CuGaSi (F-43m)

CuGaSi was derived from AgGaSi (F-43m; itself made from Mg2Si by substitution) by replacing Ag by Cu.

We optimised the atoms and lattice with plane-wave PBE in GPAW, keeping the symmetry. For comparison we relaxed it with the machine-learned potential PET-OMat-S and r2SCAN (VASP).

Computing times, on virtual CPUs of a shared server
Method | k-points | One run
PBE (GPAW) | 11×11×11 | 66 s on 2 CPUs
r2SCAN (VASP) | 11×11×11 | not given
PET-OMat-S | n/a | under 1 s on 1 CPU
One run is the wall time to compute the 3-atom cell from scratch, at fixed geometry with those k-points, plus any analysis of its bands, orbitals and charges, which differs between methods.

A machine-learned potential finds that this structure, once disturbed, distorts and gains at least 6 meV per atom. The density of states is a broadened average over interpolated bands, and can be 20% or more from the value at the Fermi level itself. The Fermi velocity is from interpolated bands, which at times puts it 10 to 20% too low.

Property | Method and value
Formation energy (eV/atom) | PBE gives 0.113, PET-OMat-S gives 0.110
Volume per atom (Å³) | PBE gives 16.56, PET-OMat-S gives 16.20, r2SCAN gives 15.75
Bulk modulus (GPa) | PBE gives 86, PET-OMat-S gives 84
Density of states at E_F (states/eV per atom) | PBE gives 0.27, r2SCAN gives 0.24
Shear modulus (GPa) | PBE gives 14, PET-OMat-S gives 13
Debye temperature from elasticity (K) | PBE gives 211, PET-OMat-S gives 203
Highest phonon at Γ (cm⁻¹) | PBE gives 264, PET-OMat-S gives 270
Mean Fermi velocity (10⁵ m/s) | PBE gives 9.0, r2SCAN gives 9.1

It has no band gap in PBE.

At 0 K, PBE finds no imaginary vibration at the zone centre. In PBE it is unstable against its elements.

The crystal is cubic (F-43m). Its primitive cell in extended XYZ format, in Å:
3
Lattice="0 2.9179 2.9179 2.9179 0 2.9179 2.9179 2.9179 0" pbc="T T T"
Si 0 0 0
Ga 4.377 4.377 4.377
Cu 1.459 1.459 1.459